Relaxed structures: Mo6PtAl

A uniaxial stress strained Mo6PtAl along [100]. Positive strain is tensile. The atoms and the rest of the lattice relaxed, so that the only stress is the imposed one.

Mo6PtAl (P-4m2), -3% uniaxial strain along [100], relaxed in PBEsol (VASP):
{"group": "Pmm2", "cell": {"a": 4.79, "b": 4.975, "c": 9.983}, "sites": [["Al", "1b", 0, 0.5, 0.8768], ["Al", "1c", 0.5, 0, 0.1231], ["Mo", "1d", 0.5, 0.5, 0.0009], ["Mo", "1d", 0.5, 0.5, 0.2462], ["Mo", "1d", 0.5, 0.5, 0.5013], ["Mo", "1d", 0.5, 0.5, 0.7522], ["Mo", "2e", 0.2474, 0, 0.8757], ["Mo", "2e", 0.2527, 0, 0.3725], ["Mo", "2g", 0, 0.2485, 0.125], ["Mo", "2g", 0, 0.255, 0.6266], ["Pt", "1b", 0, 0.5, 0.3744], ["Pt", "1c", 0.5, 0, 0.6256]]}

Mo6PtAl (P-4m2), -1.5% uniaxial strain along [100], relaxed in PBEsol (VASP):
{"group": "Pmm2", "cell": {"a": 4.864, "b": 4.956, "c": 9.943}, "sites": [["Al", "1b", 0, 0.5, 0.8769], ["Al", "1c", 0.5, 0, 0.1231], ["Mo", "1d", 0.5, 0.5, 0.0005], ["Mo", "1d", 0.5, 0.5, 0.2469], ["Mo", "1d", 0.5, 0.5, 0.5006], ["Mo", "1d", 0.5, 0.5, 0.7523], ["Mo", "2e", 0.2473, 0, 0.8755], ["Mo", "2e", 0.2526, 0, 0.3727], ["Mo", "2g", 0, 0.2478, 0.1249], ["Mo", "2g", 0, 0.2536, 0.6268], ["Pt", "1b", 0, 0.5, 0.3746], ["Pt", "1c", 0.5, 0, 0.6255]]}

Mo6PtAl (P-4m2), +1.5% uniaxial strain along [100], relaxed in PBEsol (VASP):
{"group": "Pmm2", "cell": {"a": 4.923, "b": 5.012, "c": 9.872}, "sites": [["Al", "1b", 0, 0.5, 0.8768], ["Al", "1c", 0.5, 0, 0.1231], ["Mo", "1d", 0.5, 0.5, 0.0005], ["Mo", "1d", 0.5, 0.5, 0.2476], ["Mo", "1d", 0.5, 0.5, 0.5006], ["Mo", "1d", 0.5, 0.5, 0.7516], ["Mo", "2e", 0.2465, 0, 0.8754], ["Mo", "2e", 0.2514, 0, 0.3726], ["Mo", "2g", 0, 0.2469, 0.1249], ["Mo", "2g", 0, 0.252, 0.6268], ["Pt", "1b", 0, 0.5, 0.3749], ["Pt", "1c", 0.5, 0, 0.6254]]}

Mo6PtAl (P-4m2), +3% uniaxial strain along [100], relaxed in PBEsol (VASP):
{"group": "Pmm2", "cell": {"a": 4.907, "b": 5.086, "c": 9.839}, "sites": [["Al", "1b", 0, 0.5, 0.8766], ["Al", "1c", 0.5, 0, 0.1231], ["Mo", "1d", 0.5, 0.5, 0.001], ["Mo", "1d", 0.5, 0.5, 0.2475], ["Mo", "1d", 0.5, 0.5, 0.5013], ["Mo", "1d", 0.5, 0.5, 0.7509], ["Mo", "2e", 0.2459, 0, 0.8755], ["Mo", "2e", 0.2504, 0, 0.3724], ["Mo", "2g", 0, 0.2467, 0.1251], ["Mo", "2g", 0, 0.2515, 0.6265], ["Pt", "1b", 0, 0.5, 0.3752], ["Pt", "1c", 0.5, 0, 0.6255]]}

Mo6PtAl (P-4m2), +3% uniaxial strain along [100], other dimensions held, relaxed in PBEsol (VASP):
{"group": "Pmm2", "cell": {"a": 4.938, "b": 5.086, "c": 9.907}, "sites": [["Al", "1b", 0, 0.5, 0.8768], ["Al", "1c", 0.5, 0, 0.123], ["Mo", "1d", 0.5, 0.5, 0.0009], ["Mo", "1d", 0.5, 0.5, 0.2476], ["Mo", "1d", 0.5, 0.5, 0.501], ["Mo", "1d", 0.5, 0.5, 0.751], ["Mo", "2e", 0.2458, 0, 0.8751], ["Mo", "2e", 0.2507, 0, 0.3727], ["Mo", "2g", 0, 0.2466, 0.1253], ["Mo", "2g", 0, 0.2517, 0.6264], ["Pt", "1b", 0, 0.5, 0.3751], ["Pt", "1c", 0.5, 0, 0.6255]]}
